Computed properties of ZrAu4 (I4/m)

ZrAu4 was derived from TiAu4 (I4/m) by replacing Ti by Zr.

How was it computed?
r2SCAN: meta-GGA DFT (our DFT code), gave the structure
HSE06: hybrid DFT (our DFT code), relaxed for itself
PBEsol: plane-wave DFT (our DFT code), relaxed for itself
PET-OMAD-S: machine-learned potential, relaxed for itself

Computing times, on virtual CPUs of a shared AMD EPYC server
Method | k-points | One run
r2SCAN (our DFT code) | 11×11×11 | 90 s on 1 CPU
PBEsol (our DFT code) | 11×11×11 | 59 s on 1 CPU
MS1 (VASP) | 11×11×11 | not given
r2SCAN+SOC (our DFT code) | 11×11×11 | 2.5 min on 2 CPUs
HSE06 (our DFT code) | 9×9×9 | 40 s on 8 CPUs
PET-OMAD-S | n/a | under 1 s on 1 CPU
One run is the wall time to compute the 5-atom cell from scratch, at fixed geometry with those k-points, plus any analysis of its bands, orbitals and charges, which differs between methods.

HSE06 tends to make a metal's bands too wide and its moments too large, so a GGA is often nearer to measurement. The density of states is a broadened average over interpolated bands, and can be 20% or more from the value at the Fermi level itself.

Where are the atoms?
The crystal is tetragonal (I4/m). Its primitive cell in extended XYZ format, in Å:
5
Lattice="-3.3143 3.3143 2.0526 3.3143 -3.3143 2.0526 3.3143 3.3143 -2.0526" pbc="T T T"
Zr 0 0 0
Au 2.619 1.351 0
Au 0.695 1.964 2.053
Au 1.351 4.01 0
Au 1.964 -0.695 2.053

What does the calculation predict?
Formation energy (eV/atom): r2SCAN gives −0.455, HSE06 gives −0.438, PBEsol gives −0.466, PET-OMAD-S gives −0.472
Volume per atom (Å³): r2SCAN gives 18.04, HSE06 gives 17.96, PBEsol gives 17.55, PET-OMAD-S gives 17.49
Bulk modulus (GPa): PBEsol gives 171, PET-OMAD-S gives 152
Density of states at E_F (states/eV per atom): r2SCAN gives 0.35, HSE06 gives 0.26, PBEsol gives 0.39
Shear modulus (GPa): PBEsol gives 44, PET-OMAD-S gives 41
Debye temperature from elasticity (K): PBEsol gives 210, PET-OMAD-S gives 202

It has no band gap in r2SCAN. It has none in HSE06 either. The force field EAM disagrees on the shear modulus, giving 16 GPa.

What has been measured?
A sample of this composition has been made, with a cell that fits Pnma (Stolz et al., 1962).

What is known of its stability?
At 0 K, PBEsol finds no imaginary vibration at the zone centre.